Relaxed structures: PbSnTeSe

A uniaxial stress strained PbSnTeSe along [100]. Positive strain is tensile. Indices refer to the conventional cell of the ordered crystal (Pmm2). The atoms and the rest of the lattice relaxed, so that the only stress is the imposed one.

PbSnTeSe (Pmm2), unstable to distortion according to a learned potential, relaxed in HSE06 (VASP):
{"group": "Pmm2", "cell": {"a": 4.413, "b": 6.281, "c": 9.101}, "sites": [["Pb", "1a", 0, 0, 0.8744], ["Pb", "1d", 0.5, 0.5, 0.0971], ["Se", "1b", 0, 0.5, 0.3953], ["Se", "1b", 0, 0.5, 0.8844], ["Sn", "1a", 0, 0, 0.3781], ["Sn", "1d", 0.5, 0.5, 0.5978], ["Te", "1c", 0.5, 0, 0.1433], ["Te", "1c", 0.5, 0, 0.6297]]}

PbSnTeSe (Pmm2), unstable to distortion according to a learned potential, relaxed in PBEsol (VASP):
{"group": "Pmm2", "cell": {"a": 4.377, "b": 6.223, "c": 8.849}, "sites": [["Pb", "1a", 0, 0, 0.878], ["Pb", "1d", 0.5, 0.5, 0.1044], ["Se", "1b", 0, 0.5, 0.3882], ["Se", "1b", 0, 0.5, 0.8756], ["Sn", "1a", 0, 0, 0.3803], ["Sn", "1d", 0.5, 0.5, 0.6058], ["Te", "1c", 0.5, 0, 0.1404], ["Te", "1c", 0.5, 0, 0.6273]]}

PbSnTeSe (Pmm2), unstable to distortion according to a learned potential, relaxed in r2SCAN (VASP):
{"group": "Pmm2", "cell": {"a": 4.414, "b": 6.308, "c": 9.117}, "sites": [["Pb", "1a", 0, 0, 0.8748], ["Pb", "1d", 0.5, 0.5, 0.0968], ["Se", "1b", 0, 0.5, 0.3951], ["Se", "1b", 0, 0.5, 0.8842], ["Sn", "1a", 0, 0, 0.3785], ["Sn", "1d", 0.5, 0.5, 0.5971], ["Te", "1c", 0.5, 0, 0.1437], ["Te", "1c", 0.5, 0, 0.6297]]}

PbSnTeSe (Pmm2), unstable to distortion according to a learned potential, relaxed in MS-B86bl (VASP):
{"group": "Pmm2", "cell": {"a": 4.41, "b": 6.295, "c": 9.079}, "sites": [["Pb", "1a", 0, 0, 0.8756], ["Pb", "1d", 0.5, 0.5, 0.0967], ["Se", "1b", 0, 0.5, 0.3951], ["Se", "1b", 0, 0.5, 0.8809], ["Sn", "1a", 0, 0, 0.3793], ["Sn", "1d", 0.5, 0.5, 0.6008], ["Te", "1c", 0.5, 0, 0.1424], ["Te", "1c", 0.5, 0, 0.6291]]}

PbSnTeSe (Pmm2), -0.5% uniaxial strain along [100], relaxed in HSE06 (VASP):
{"group": "Pmm2", "cell": {"a": 4.391, "b": 6.282, "c": 9.131}, "sites": [["Pb", "1a", 0, 0, 0.8741], ["Pb", "1d", 0.5, 0.5, 0.0971], ["Se", "1b", 0, 0.5, 0.3954], ["Se", "1b", 0, 0.5, 0.8844], ["Sn", "1a", 0, 0, 0.3779], ["Sn", "1d", 0.5, 0.5, 0.5979], ["Te", "1c", 0.5, 0, 0.1435], ["Te", "1c", 0.5, 0, 0.6298]]}

PbSnTeSe (Pmm2), -0.5% uniaxial strain along [100], relaxed in PBEsol (VASP):
{"group": "Pmm2", "cell": {"a": 4.355, "b": 6.223, "c": 8.879}, "sites": [["Pb", "1a", 0, 0, 0.8779], ["Pb", "1d", 0.5, 0.5, 0.1043], ["Se", "1b", 0, 0.5, 0.3884], ["Se", "1b", 0, 0.5, 0.8757], ["Sn", "1a", 0, 0, 0.3802], ["Sn", "1d", 0.5, 0.5, 0.6058], ["Te", "1c", 0.5, 0, 0.1404], ["Te", "1c", 0.5, 0, 0.6273]]}

PbSnTeSe (Pmm2), -0.5% uniaxial strain along [100], relaxed in r2SCAN (VASP):
{"group": "Pmm2", "cell": {"a": 4.394, "b": 6.31, "c": 9.154}, "sites": [["Pb", "1a", 0, 0, 0.8739], ["Pb", "1d", 0.5, 0.5, 0.0968], ["Se", "1b", 0, 0.5, 0.3953], ["Se", "1b", 0, 0.5, 0.8845], ["Sn", "1a", 0, 0, 0.3778], ["Sn", "1d", 0.5, 0.5, 0.597], ["Te", "1c", 0.5, 0, 0.1445], ["Te", "1c", 0.5, 0, 0.6302]]}

PbSnTeSe (Pmm2), -0.5% uniaxial strain along [100], relaxed in MS-B86bl (VASP):
{"group": "Pmm2", "cell": {"a": 4.389, "b": 6.295, "c": 9.109}, "sites": [["Pb", "1a", 0, 0, 0.8758], ["Pb", "1d", 0.5, 0.5, 0.0965], ["Se", "1b", 0, 0.5, 0.3948], ["Se", "1b", 0, 0.5, 0.8808], ["Sn", "1a", 0, 0, 0.3797], ["Sn", "1d", 0.5, 0.5, 0.6], ["Te", "1c", 0.5, 0, 0.1429], ["Te", "1c", 0.5, 0, 0.6294]]}

PbSnTeSe (Pmm2), -1% uniaxial strain along [100], relaxed in HSE06 (VASP):
{"group": "Pmm2", "cell": {"a": 4.369, "b": 6.284, "c": 9.164}, "sites": [["Pb", "1a", 0, 0, 0.8737], ["Pb", "1d", 0.5, 0.5, 0.0971], ["Se", "1b", 0, 0.5, 0.3956], ["Se", "1b", 0, 0.5, 0.8847], ["Sn", "1a", 0, 0, 0.3775], ["Sn", "1d", 0.5, 0.5, 0.5978], ["Te", "1c", 0.5, 0, 0.1436], ["Te", "1c", 0.5, 0, 0.6299]]}

PbSnTeSe (Pmm2), -1% uniaxial strain along [100], relaxed in PBEsol (VASP):
{"group": "Pmm2", "cell": {"a": 4.333, "b": 6.224, "c": 8.913}, "sites": [["Pb", "1a", 0, 0, 0.8777], ["Pb", "1d", 0.5, 0.5, 0.1045], ["Se", "1b", 0, 0.5, 0.3887], ["Se", "1b", 0, 0.5, 0.8758], ["Sn", "1a", 0, 0, 0.38], ["Sn", "1d", 0.5, 0.5, 0.6061], ["Te", "1c", 0.5, 0, 0.1401], ["Te", "1c", 0.5, 0, 0.6271]]}

PbSnTeSe (Pmm2), -1% uniaxial strain along [100], relaxed in r2SCAN (VASP):
{"group": "Pmm2", "cell": {"a": 4.372, "b": 6.311, "c": 9.184}, "sites": [["Pb", "1a", 0, 0, 0.8739], ["Pb", "1d", 0.5, 0.5, 0.0968], ["Se", "1b", 0, 0.5, 0.3954], ["Se", "1b", 0, 0.5, 0.8846], ["Sn", "1a", 0, 0, 0.3778], ["Sn", "1d", 0.5, 0.5, 0.597], ["Te", "1c", 0.5, 0, 0.1444], ["Te", "1c", 0.5, 0, 0.6301]]}

PbSnTeSe (Pmm2), -1% uniaxial strain along [100], relaxed in MS-B86bl (VASP):
{"group": "Pmm2", "cell": {"a": 4.367, "b": 6.295, "c": 9.141}, "sites": [["Pb", "1a", 0, 0, 0.8759], ["Pb", "1d", 0.5, 0.5, 0.0963], ["Se", "1b", 0, 0.5, 0.3948], ["Se", "1b", 0, 0.5, 0.8807], ["Sn", "1a", 0, 0, 0.3799], ["Sn", "1d", 0.5, 0.5, 0.5996], ["Te", "1c", 0.5, 0, 0.1432], ["Te", "1c", 0.5, 0, 0.6296]]}

PbSnTeSe (Pmm2), -1.5% uniaxial strain along [100], relaxed in HSE06 (VASP):
{"group": "Pmm2", "cell": {"a": 4.347, "b": 6.284, "c": 9.195}, "sites": [["Pb", "1a", 0, 0, 0.8733], ["Pb", "1d", 0.5, 0.5, 0.0972], ["Se", "1b", 0, 0.5, 0.3958], ["Se", "1b", 0, 0.5, 0.8848], ["Sn", "1a", 0, 0, 0.3773], ["Sn", "1d", 0.5, 0.5, 0.5979], ["Te", "1c", 0.5, 0, 0.1438], ["Te", "1c", 0.5, 0, 0.63]]}

PbSnTeSe (Pmm2), -1.5% uniaxial strain along [100], relaxed in PBEsol (VASP):
{"group": "Pmm2", "cell": {"a": 4.311, "b": 6.225, "c": 8.947}, "sites": [["Pb", "1a", 0, 0, 0.8774], ["Pb", "1d", 0.5, 0.5, 0.1049], ["Se", "1b", 0, 0.5, 0.3889], ["Se", "1b", 0, 0.5, 0.8761], ["Sn", "1a", 0, 0, 0.3798], ["Sn", "1d", 0.5, 0.5, 0.6065], ["Te", "1c", 0.5, 0, 0.1396], ["Te", "1c", 0.5, 0, 0.6268]]}

PbSnTeSe (Pmm2), -1.5% uniaxial strain along [100], relaxed in r2SCAN (VASP):
{"group": "Pmm2", "cell": {"a": 4.35, "b": 6.311, "c": 9.218}, "sites": [["Pb", "1a", 0, 0, 0.8731], ["Pb", "1d", 0.5, 0.5, 0.0968], ["Se", "1b", 0, 0.5, 0.3956], ["Se", "1b", 0, 0.5, 0.8849], ["Sn", "1a", 0, 0, 0.3772], ["Sn", "1d", 0.5, 0.5, 0.597], ["Te", "1c", 0.5, 0, 0.1449], ["Te", "1c", 0.5, 0, 0.6304]]}

PbSnTeSe (Pmm2), -1.5% uniaxial strain along [100], relaxed in MS-B86bl (VASP):
{"group": "Pmm2", "cell": {"a": 4.345, "b": 6.298, "c": 9.164}, "sites": [["Pb", "1a", 0, 0, 0.8759], ["Pb", "1d", 0.5, 0.5, 0.0968], ["Se", "1b", 0, 0.5, 0.3944], ["Se", "1b", 0, 0.5, 0.8809], ["Sn", "1a", 0, 0, 0.3799], ["Sn", "1d", 0.5, 0.5, 0.5996], ["Te", "1c", 0.5, 0, 0.143], ["Te", "1c", 0.5, 0, 0.6295]]}

PbSnTeSe (Pmm2), -1.5% uniaxial strain along [100], other dimensions held, relaxed in HSE06 (VASP):
{"group": "Pmm2", "cell": {"a": 4.347, "b": 6.281, "c": 9.105}, "sites": [["Pb", "1a", 0, 0, 0.8749], ["Pb", "1d", 0.5, 0.5, 0.0986], ["Se", "1b", 0, 0.5, 0.3943], ["Se", "1b", 0, 0.5, 0.8832], ["Sn", "1a", 0, 0, 0.3783], ["Sn", "1d", 0.5, 0.5, 0.5993], ["Te", "1c", 0.5, 0, 0.1423], ["Te", "1c", 0.5, 0, 0.6289]]}

PbSnTeSe (Pmm2), -1.5% uniaxial strain along [100], other dimensions held, relaxed in PBEsol (VASP):
{"group": "Pmm2", "cell": {"a": 4.311, "b": 6.223, "c": 8.848}, "sites": [["Pb", "1a", 0, 0, 0.8777], ["Pb", "1d", 0.5, 0.5, 0.1078], ["Se", "1b", 0, 0.5, 0.3871], ["Se", "1b", 0, 0.5, 0.8744], ["Sn", "1a", 0, 0, 0.3797], ["Sn", "1d", 0.5, 0.5, 0.6089], ["Te", "1c", 0.5, 0, 0.1385], ["Te", "1c", 0.5, 0, 0.6259]]}

PbSnTeSe (Pmm2), -1.5% uniaxial strain along [100], other dimensions held, relaxed in r2SCAN (VASP):
{"group": "Pmm2", "cell": {"a": 4.35, "b": 6.308, "c": 9.119}, "sites": [["Pb", "1a", 0, 0, 0.8751], ["Pb", "1d", 0.5, 0.5, 0.0984], ["Se", "1b", 0, 0.5, 0.3942], ["Se", "1b", 0, 0.5, 0.8831], ["Sn", "1a", 0, 0, 0.3786], ["Sn", "1d", 0.5, 0.5, 0.5986], ["Te", "1c", 0.5, 0, 0.143], ["Te", "1c", 0.5, 0, 0.6291]]}

PbSnTeSe (Pmm2), -1.5% uniaxial strain along [100], other dimensions held, relaxed in MS-B86bl (VASP):
{"group": "Pmm2", "cell": {"a": 4.345, "b": 6.295, "c": 9.077}, "sites": [["Pb", "1a", 0, 0, 0.8764], ["Pb", "1d", 0.5, 0.5, 0.0994], ["Se", "1b", 0, 0.5, 0.3933], ["Se", "1b", 0, 0.5, 0.8798], ["Sn", "1a", 0, 0, 0.3797], ["Sn", "1d", 0.5, 0.5, 0.6022], ["Te", "1c", 0.5, 0, 0.1411], ["Te", "1c", 0.5, 0, 0.6281]]}
